Relaxed structures: Ta3Pd2

The amount of Au in Ta3Pd2 was varied, by putting it in place of one Pd atom in cells of 45, 25 and 10 atoms. In each cell the atoms and the lattice relaxed.

Ta3Pd2 (I4/mmm), relaxed in HISS:
{"group": "I4/mmm", "cell": {"a": 3.247, "c": 15.781}, "sites": [["Pd", "4e", 0, 0, 0.198], ["Ta", "2a", 0, 0, 0], ["Ta", "4e", 0, 0, 0.3911]]}

Ta3Pd2 (I4/mmm), relaxed in HSE06:
{"group": "I4/mmm", "cell": {"a": 3.266, "c": 15.657}, "sites": [["Pd", "4e", 0, 0, 0.1981], ["Ta", "2a", 0, 0, 0], ["Ta", "4e", 0, 0, 0.3917]]}

Au substituting for Pd in Ta3Pd2 (I4/mmm), 5.56% Au, relaxed in r2SCAN:
{"group": "I4mm", "cell": {"a": 9.846, "c": 15.543}, "sites": [["Au", "2a", 0, 0, 0.8683], ["Pd", "2a", 0, 0, 0.4694], ["Pd", "8c", 0.1658, 0.1658, 0.365], ["Pd", "8c", 0.1679, 0.1679, 0.9685], ["Pd", "8d", 0, 0.3332, 0.4684], ["Pd", "8d", 0, 0.3342, 0.8646], ["Ta", "2a", 0, 0, 0.0601], ["Ta", "2a", 0, 0, 0.2735], ["Ta", "2a", 0, 0, 0.6679], ["Ta", "8c", 0.1662, 0.1662, 0.1663], ["Ta", "8c", 0.1663, 0.1663, 0.5598], ["Ta", "8c", 0.1691, 0.1691, 0.7729], ["Ta", "8d", 0, 0.3332, 0.2738], ["Ta", "8d", 0, 0.3333, 0.6666], ["Ta", "8d", 0, 0.334, 0.0592]]}

Au substituting for Pd in Ta3Pd2 (I4/mmm), 5.56% Au, relaxed in PBEsol:
{"group": "I4mm", "cell": {"a": 9.817, "c": 15.35}, "sites": [["Au", "2a", 0, 0, 0.8685], ["Pd", "2a", 0, 0, 0.4688], ["Pd", "8c", 0.1658, 0.1658, 0.3656], ["Pd", "8c", 0.1678, 0.1678, 0.9679], ["Pd", "8d", 0, 0.3332, 0.4679], ["Pd", "8d", 0, 0.3341, 0.8653], ["Ta", "2a", 0, 0, 0.0601], ["Ta", "2a", 0, 0, 0.2738], ["Ta", "2a", 0, 0, 0.6678], ["Ta", "8c", 0.1663, 0.1663, 0.1663], ["Ta", "8c", 0.1663, 0.1663, 0.5595], ["Ta", "8c", 0.1691, 0.1691, 0.7731], ["Ta", "8d", 0, 0.3332, 0.274], ["Ta", "8d", 0, 0.3333, 0.6666], ["Ta", "8d", 0, 0.3339, 0.059]]}

Au substituting for Pd in Ta3Pd2 (I4/mmm), 5.56% Au, relaxed in HISS:
{"group": "I4mm", "cell": {"a": 9.744, "c": 15.816}, "sites": [["Au", "2a", 0, 0, 0.8683], ["Pd", "2a", 0, 0, 0.4696], ["Pd", "8c", 0.1659, 0.1659, 0.3647], ["Pd", "8c", 0.1677, 0.1677, 0.9688], ["Pd", "8d", 0, 0.3332, 0.4686], ["Pd", "8d", 0, 0.3336, 0.8644], ["Ta", "2a", 0, 0, 0.0585], ["Ta", "2a", 0, 0, 0.2749], ["Ta", "2a", 0, 0, 0.6679], ["Ta", "8c", 0.1661, 0.1661, 0.1662], ["Ta", "8c", 0.1663, 0.1663, 0.5586], ["Ta", "8c", 0.1693, 0.1693, 0.7742], ["Ta", "8d", 0, 0.3332, 0.6666], ["Ta", "8d", 0, 0.3334, 0.2753], ["Ta", "8d", 0, 0.334, 0.0578]]}

Au substituting for Pd in Ta3Pd2 (I4/mmm), 5.56% Au, relaxed in HSE06:
{"group": "I4mm", "cell": {"a": 9.794, "c": 15.725}, "sites": [["Au", "2a", 0, 0, 0.8683], ["Pd", "2a", 0, 0, 0.4695], ["Pd", "8c", 0.1659, 0.1659, 0.3648], ["Pd", "8c", 0.1677, 0.1677, 0.9687], ["Pd", "8d", 0, 0.3333, 0.4685], ["Pd", "8d", 0, 0.3337, 0.8645], ["Ta", "2a", 0, 0, 0.0591], ["Ta", "2a", 0, 0, 0.2747], ["Ta", "2a", 0, 0, 0.668], ["Ta", "8c", 0.1661, 0.1661, 0.1663], ["Ta", "8c", 0.1663, 0.1663, 0.5587], ["Ta", "8c", 0.1693, 0.1693, 0.7739], ["Ta", "8d", 0, 0.3331, 0.6666], ["Ta", "8d", 0, 0.3333, 0.275], ["Ta", "8d", 0, 0.3341, 0.058]]}

Au substituting for Pd in Ta3Pd2 (I4/mmm), 10% Au, relaxed in r2SCAN:
{"group": "I4", "cell": {"a": 7.356, "c": 15.509}, "sites": [["Au", "2a", 0, 0, 0.1983], ["Pd", "2a", 0, 0, 0.5976], ["Pd", "8c", 0.0997, 0.3024, 0.0981], ["Pd", "8c", 0.1004, 0.2983, 0.7019], ["Ta", "2a", 0, 0, 0.0072], ["Ta", "2a", 0, 0, 0.3989], ["Ta", "2a", 0, 0, 0.7928], ["Ta", "8c", 0.1003, 0.2994, 0.5074], ["Ta", "8c", 0.1007, 0.3044, 0.2935], ["Ta", "8c", 0.1013, 0.2998, 0.9004]]}

Au substituting for Pd in Ta3Pd2 (I4/mmm), 10% Au, relaxed in PBEsol:
{"group": "I4", "cell": {"a": 7.334, "c": 15.314}, "sites": [["Au", "2a", 0, 0, 0.1982], ["Pd", "2a", 0, 0, 0.5981], ["Pd", "8c", 0.0996, 0.3024, 0.0987], ["Pd", "8c", 0.1005, 0.2981, 0.7013], ["Ta", "2a", 0, 0, 0.0068], ["Ta", "2a", 0, 0, 0.3989], ["Ta", "2a", 0, 0, 0.793], ["Ta", "8c", 0.1003, 0.2994, 0.5073], ["Ta", "8c", 0.1007, 0.3044, 0.2936], ["Ta", "8c", 0.1013, 0.2998, 0.9004]]}

Au substituting for Pd in Ta3Pd2 (I4/mmm), 10% Au, relaxed in HISS:
{"group": "I4", "cell": {"a": 7.291, "c": 15.731}, "sites": [["Au", "2a", 0, 0, 0.1984], ["Pd", "2a", 0, 0, 0.5977], ["Pd", "8c", 0.0999, 0.3017, 0.098], ["Pd", "8c", 0.1008, 0.299, 0.702], ["Ta", "2a", 0, 0, 0.0089], ["Ta", "2a", 0, 0, 0.399], ["Ta", "2a", 0, 0, 0.7909], ["Ta", "8c", 0.1003, 0.2997, 0.5089], ["Ta", "8c", 0.101, 0.3046, 0.2919], ["Ta", "8c", 0.1019, 0.3, 0.9004]]}

Au substituting for Pd in Ta3Pd2 (I4/mmm), 10% Au, relaxed in HSE06:
{"group": "I4", "cell": {"a": 7.337, "c": 15.584}, "sites": [["Au", "2a", 0, 0, 0.3983], ["Pd", "2a", 0, 0, 0.7975], ["Pd", "8c", 0.0996, 0.3021, 0.298], ["Pd", "8c", 0.1008, 0.2985, 0.902], ["Ta", "2a", 0, 0, 0.2077], ["Ta", "2a", 0, 0, 0.5988], ["Ta", "2a", 0, 0, 0.9921], ["Ta", "8c", 0.1004, 0.2995, 0.708], ["Ta", "8c", 0.1009, 0.3047, 0.493], ["Ta", "8c", 0.1015, 0.2998, 0.1004]]}

Au substituting for Pd in Ta3Pd2 (I4/mmm), 25% Au, relaxed in r2SCAN:
10
Lattice="-3.3067 3.3067 0 3.308 3.308 0 1.6533 -1.6533 -7.7303" pbc="T T T"
Ta 1.654 1.654 -7.725
Ta 0 0 -6.107
Ta 0.001 3.307 -6.112
Pd -1.653 1.653 -4.685
Au 1.654 1.654 -4.603
Pd 0 0 -3.057
Pd 0.001 3.307 -3.048
Ta -1.653 1.653 -1.658
Ta 1.654 1.654 -1.647
Ta 0 0 -0.01

Au substituting for Pd in Ta3Pd2 (I4/mmm), 25% Au, relaxed in PBEsol:
10
Lattice="-3.2954 3.2954 0 3.2957 3.2957 0 1.6477 -1.6477 -7.6409" pbc="T T T"
Ta 1.648 1.648 -7.637
Ta 0 0 -6.039
Ta 0 3.296 -6.043
Pd -1.648 1.648 -4.619
Au 1.648 1.648 -4.547
Pd 0 0 -3.031
Pd 0 3.296 -3.021
Ta -1.648 1.648 -1.637
Ta 1.648 1.648 -1.623
Ta 0 0 -0.008

Au substituting for Pd in Ta3Pd2 (I4/mmm), 25% Au, relaxed in HISS:
10
Lattice="-3.2846 3.2846 0 3.2843 3.2843 0 1.6423 -1.6423 -7.7989" pbc="T T T"
Ta 1.642 1.642 -7.794
Ta 0 0 -6.14
Ta 0 3.284 -6.145
Pd -1.642 1.642 -4.731
Au 1.642 1.642 -4.645
Pd 0 0 -3.081
Pd 0 3.284 -3.075
Ta -1.642 1.642 -1.69
Ta 1.642 1.642 -1.681
Ta 0 0 -0.013

Au substituting for Pd in Ta3Pd2 (I4/mmm), 25% Au, relaxed in HSE06:
10
Lattice="-3.3004 3.3004 0 3.3019 3.3019 0 1.6502 -1.6502 -7.7532" pbc="T T T"
Ta 1.651 1.651 -7.743
Ta 0 0 -6.118
Ta 0.001 3.301 -6.126
Pd -1.65 1.65 -4.703
Au 1.651 1.651 -4.615
Pd 0 0 -3.064
Pd 0.001 3.301 -3.054
Ta -1.65 1.65 -1.671
Ta 1.651 1.651 -1.656
Ta 0 0 -0.016
